Relaxed structures: Li2InGaSe4

Hydrostatic pressure was applied to Li2InGaSe4. The atoms and the lattice relaxed at each pressure.

Li2InGaSe4 (I-4), relaxed in PBEsol+D3(BJ) (GPAW):
{"group": "I-4", "cell": {"a": 5.82, "c": 11.149}, "sites": [["Ga", "2c", 0, 0.5, 0.25], ["In", "2b", 0, 0, 0.5], ["Li", "2a", 0, 0, 0], ["Li", "2d", 0, 0.5, 0.75], ["Se", "8g", 0.2359, 0.2491, 0.1304]]}

Li2InGaSe4 (I-4), relaxed in B3LYP (VASP):
{"group": "I-4", "cell": {"a": 6.002, "c": 11.513}, "sites": [["Ga", "2c", 0, 0.5, 0.25], ["In", "2b", 0, 0, 0.5], ["Li", "2a", 0, 0, 0], ["Li", "2d", 0, 0.5, 0.75], ["Se", "8g", 0.2352, 0.2568, 0.1305]]}

Li2InGaSe4 (I-4), relaxed in optB88-vdW (CP2K):
{"group": "I-4", "cell": {"a": 5.938, "c": 11.513}, "sites": [["Ga", "2c", 0, 0.5, 0.25], ["In", "2b", 0, 0, 0.5], ["Li", "2a", 0, 0, 0], ["Li", "2d", 0, 0.5, 0.75], ["Se", "8g", 0.2348, 0.2484, 0.1307]]}

Li2InGaSe4 (I-4), at 1.5 GPa, relaxed in r2SCAN (our DFT code):
{"group": "I-4", "cell": {"a": 5.842, "c": 11.206}, "sites": [["Ga", "2c", 0, 0.5, 0.25], ["In", "2b", 0, 0, 0.5], ["Li", "2a", 0, 0, 0], ["Li", "2d", 0, 0.5, 0.75], ["Se", "8g", 0.2343, 0.2516, 0.1308]]}

Li2InGaSe4 (I-4), at 1.5 GPa, relaxed in PBEsol (our DFT code):
{"group": "I-4", "cell": {"a": 5.802, "c": 11.153}, "sites": [["Ga", "2c", 0, 0.5, 0.25], ["In", "2b", 0, 0, 0.5], ["Li", "2a", 0, 0, 0], ["Li", "2d", 0, 0.5, 0.75], ["Se", "8g", 0.2346, 0.2485, 0.1309]]}

Li2InGaSe4 (I-4), at 1.5 GPa, relaxed in PBEsol+D3(BJ) (GPAW):
{"group": "I-4", "cell": {"a": 5.74, "c": 11.071}, "sites": [["Ga", "2c", 0, 0.5, 0.25], ["In", "2b", 0, 0, 0.5], ["Li", "2a", 0, 0, 0], ["Li", "2d", 0, 0.5, 0.75], ["Se", "8g", 0.2358, 0.2448, 0.1304]]}

Li2InGaSe4 (I-4), at 1.5 GPa, relaxed in SCAN+rVV10 (VASP):
{"group": "I-4", "cell": {"a": 5.802, "c": 11.174}, "sites": [["Ga", "2c", 0, 0.5, 0.25], ["In", "2b", 0, 0, 0.5], ["Li", "2a", 0, 0, 0], ["Li", "2d", 0, 0.5, 0.75], ["Se", "8g", 0.2348, 0.2494, 0.1307]]}

Li2InGaSe4 (I-4), at 1.5 GPa, relaxed in HSE06 (our DFT code):
{"group": "I-4", "cell": {"a": 5.841, "c": 11.219}, "sites": [["Ga", "2c", 0, 0.5, 0.25], ["In", "2b", 0, 0, 0.5], ["Li", "2a", 0, 0, 0], ["Li", "2d", 0, 0.5, 0.75], ["Se", "8g", 0.235, 0.2518, 0.1306]]}

Li2InGaSe4 (I-4), at 1.5 GPa, relaxed in B3LYP (VASP):
{"group": "I-4", "cell": {"a": 5.905, "c": 11.409}, "sites": [["Ga", "2c", 0, 0.5, 0.25], ["In", "2b", 0, 0, 0.5], ["Li", "2a", 0, 0, 0], ["Li", "2d", 0, 0.5, 0.75], ["Se", "8g", 0.2351, 0.2518, 0.1305]]}

Li2InGaSe4 (I-4), at 1.5 GPa, relaxed in optB88-vdW (CP2K):
{"group": "I-4", "cell": {"a": 5.849, "c": 11.412}, "sites": [["Ga", "2c", 0, 0.5, 0.25], ["In", "2b", 0, 0, 0.5], ["Li", "2a", 0, 0, 0], ["Li", "2d", 0, 0.5, 0.75], ["Se", "8g", 0.2347, 0.244, 0.1307]]}

Li2InGaSe4 (I-4), at 3 GPa, relaxed in r2SCAN (our DFT code):
{"group": "I-4", "cell": {"a": 5.768, "c": 11.131}, "sites": [["Ga", "2c", 0, 0.5, 0.25], ["In", "2b", 0, 0, 0.5], ["Li", "2a", 0, 0, 0], ["Li", "2d", 0, 0.5, 0.75], ["Se", "8g", 0.2342, 0.2477, 0.1309]]}

Li2InGaSe4 (I-4), at 3 GPa, relaxed in PBEsol (our DFT code):
{"group": "I-4", "cell": {"a": 5.726, "c": 11.081}, "sites": [["Ga", "2c", 0, 0.5, 0.25], ["In", "2b", 0, 0, 0.5], ["Li", "2a", 0, 0, 0], ["Li", "2d", 0, 0.5, 0.75], ["Se", "8g", 0.2344, 0.2444, 0.1309]]}

Li2InGaSe4 (I-4), at 3 GPa, relaxed in PBEsol+D3(BJ) (GPAW):
{"group": "I-4", "cell": {"a": 5.671, "c": 11.007}, "sites": [["Ga", "2c", 0, 0.5, 0.25], ["In", "2b", 0, 0, 0.5], ["Li", "2a", 0, 0, 0], ["Li", "2d", 0, 0.5, 0.75], ["Se", "8g", 0.2358, 0.2412, 0.1305]]}

Li2InGaSe4 (I-4), at 3 GPa, relaxed in SCAN+rVV10 (VASP):
{"group": "I-4", "cell": {"a": 5.736, "c": 11.081}, "sites": [["Ga", "2c", 0, 0.5, 0.25], ["In", "2b", 0, 0, 0.5], ["Li", "2a", 0, 0, 0], ["Li", "2d", 0, 0.5, 0.75], ["Se", "8g", 0.2343, 0.2454, 0.1305]]}

Li2InGaSe4 (I-4), at 3 GPa, relaxed in HSE06 (our DFT code):
{"group": "I-4", "cell": {"a": 5.766, "c": 11.142}, "sites": [["Ga", "2c", 0, 0.5, 0.25], ["In", "2b", 0, 0, 0.5], ["Li", "2a", 0, 0, 0], ["Li", "2d", 0, 0.5, 0.75], ["Se", "8g", 0.2349, 0.2477, 0.1307]]}

Li2InGaSe4 (I-4), at 3 GPa, relaxed in B3LYP (VASP):
{"group": "I-4", "cell": {"a": 5.826, "c": 11.322}, "sites": [["Ga", "2c", 0, 0.5, 0.25], ["In", "2b", 0, 0, 0.5], ["Li", "2a", 0, 0, 0], ["Li", "2d", 0, 0.5, 0.75], ["Se", "8g", 0.235, 0.2477, 0.1306]]}

Li2InGaSe4 (I-4), at 3 GPa, relaxed in optB88-vdW (CP2K):
{"group": "I-4", "cell": {"a": 5.773, "c": 11.331}, "sites": [["Ga", "2c", 0, 0.5, 0.25], ["In", "2b", 0, 0, 0.5], ["Li", "2a", 0, 0, 0], ["Li", "2d", 0, 0.5, 0.75], ["Se", "8g", 0.2346, 0.2403, 0.1308]]}

Li2InGaSe4 (I-4), at 4.5 GPa, relaxed in r2SCAN (our DFT code):
{"group": "I-4", "cell": {"a": 5.703, "c": 11.065}, "sites": [["Ga", "2c", 0, 0.5, 0.25], ["In", "2b", 0, 0, 0.5], ["Li", "2a", 0, 0, 0], ["Li", "2d", 0, 0.5, 0.75], ["Se", "8g", 0.2341, 0.2443, 0.1309]]}

Li2InGaSe4 (I-4), at 4.5 GPa, relaxed in PBEsol (our DFT code):
{"group": "I-4", "cell": {"a": 5.658, "c": 11.02}, "sites": [["Ga", "2c", 0, 0.5, 0.25], ["In", "2b", 0, 0, 0.5], ["Li", "2a", 0, 0, 0], ["Li", "2d", 0, 0.5, 0.75], ["Se", "8g", 0.2343, 0.2409, 0.131]]}

Li2InGaSe4 (I-4), at 4.5 GPa, relaxed in PBEsol+D3(BJ) (GPAW):
{"group": "I-4", "cell": {"a": 5.609, "c": 10.953}, "sites": [["Ga", "2c", 0, 0.5, 0.25], ["In", "2b", 0, 0, 0.5], ["Li", "2a", 0, 0, 0], ["Li", "2d", 0, 0.5, 0.75], ["Se", "8g", 0.2357, 0.238, 0.1305]]}

Li2InGaSe4 (I-4), at 4.5 GPa, relaxed in SCAN+rVV10 (VASP):
{"group": "I-4", "cell": {"a": 5.656, "c": 11.066}, "sites": [["Ga", "2c", 0, 0.5, 0.25], ["In", "2b", 0, 0, 0.5], ["Li", "2a", 0, 0, 0], ["Li", "2d", 0, 0.5, 0.75], ["Se", "8g", 0.235, 0.2416, 0.1309]]}

Li2InGaSe4 (I-4), at 4.5 GPa, relaxed in HSE06 (our DFT code):
{"group": "I-4", "cell": {"a": 5.7, "c": 11.076}, "sites": [["Ga", "2c", 0, 0.5, 0.25], ["In", "2b", 0, 0, 0.5], ["Li", "2a", 0, 0, 0], ["Li", "2d", 0, 0.5, 0.75], ["Se", "8g", 0.2348, 0.2442, 0.1307]]}

Li2InGaSe4 (I-4), at 4.5 GPa, relaxed in B3LYP (VASP):
{"group": "I-4", "cell": {"a": 5.757, "c": 11.245}, "sites": [["Ga", "2c", 0, 0.5, 0.25], ["In", "2b", 0, 0, 0.5], ["Li", "2a", 0, 0, 0], ["Li", "2d", 0, 0.5, 0.75], ["Se", "8g", 0.2349, 0.2443, 0.1307]]}

Li2InGaSe4 (I-4), at 4.5 GPa, relaxed in optB88-vdW (CP2K):
{"group": "I-4", "cell": {"a": 5.707, "c": 11.258}, "sites": [["Ga", "2c", 0, 0.5, 0.25], ["In", "2b", 0, 0, 0.5], ["Li", "2a", 0, 0, 0], ["Li", "2d", 0, 0.5, 0.75], ["Se", "8g", 0.2345, 0.2372, 0.1309]]}

Li2InGaSe4 (I-4), at 6 GPa, relaxed in r2SCAN (our DFT code):
{"group": "I-4", "cell": {"a": 5.644, "c": 11.008}, "sites": [["Ga", "2c", 0, 0.5, 0.25], ["In", "2b", 0, 0, 0.5], ["Li", "2a", 0, 0, 0], ["Li", "2d", 0, 0.5, 0.75], ["Se", "8g", 0.2341, 0.2413, 0.131]]}

Li2InGaSe4 (I-4), at 6 GPa, relaxed in PBEsol (our DFT code):
{"group": "I-4", "cell": {"a": 5.598, "c": 10.97}, "sites": [["Ga", "2c", 0, 0.5, 0.25], ["In", "2b", 0, 0, 0.5], ["Li", "2a", 0, 0, 0], ["Li", "2d", 0, 0.5, 0.75], ["Se", "8g", 0.2342, 0.2378, 0.131]]}

Li2InGaSe4 (I-4), at 6 GPa, relaxed in PBEsol+D3(BJ) (GPAW):
{"group": "I-4", "cell": {"a": 5.553, "c": 10.911}, "sites": [["Ga", "2c", 0, 0.5, 0.25], ["In", "2b", 0, 0, 0.5], ["Li", "2a", 0, 0, 0], ["Li", "2d", 0, 0.5, 0.75], ["Se", "8g", 0.2352, 0.7643, 0.8695]]}

Li2InGaSe4 (I-4), at 6 GPa, relaxed in SCAN+rVV10 (VASP):
{"group": "I-4", "cell": {"a": 5.603, "c": 11.022}, "sites": [["Ga", "2c", 0, 0.5, 0.25], ["In", "2b", 0, 0, 0.5], ["Li", "2a", 0, 0, 0], ["Li", "2d", 0, 0.5, 0.75], ["Se", "8g", 0.2348, 0.2394, 0.1309]]}

Li2InGaSe4 (I-4), at 6 GPa, relaxed in HSE06 (our DFT code):
{"group": "I-4", "cell": {"a": 5.641, "c": 11.018}, "sites": [["Ga", "2c", 0, 0.5, 0.25], ["In", "2b", 0, 0, 0.5], ["Li", "2a", 0, 0, 0], ["Li", "2d", 0, 0.5, 0.75], ["Se", "8g", 0.2347, 0.2412, 0.1308]]}

Li2InGaSe4 (I-4), at 6 GPa, relaxed in B3LYP (VASP):
{"group": "I-4", "cell": {"a": 5.695, "c": 11.18}, "sites": [["Ga", "2c", 0, 0.5, 0.25], ["In", "2b", 0, 0, 0.5], ["Li", "2a", 0, 0, 0], ["Li", "2d", 0, 0.5, 0.75], ["Se", "8g", 0.2348, 0.2412, 0.1307]]}

Li2InGaSe4 (I-4), at 6 GPa, relaxed in optB88-vdW (CP2K):
{"group": "I-4", "cell": {"a": 5.648, "c": 11.196}, "sites": [["Ga", "2c", 0, 0.5, 0.25], ["In", "2b", 0, 0, 0.5], ["Li", "2a", 0, 0, 0], ["Li", "2d", 0, 0.5, 0.75], ["Se", "8g", 0.2344, 0.7656, 0.8691]]}
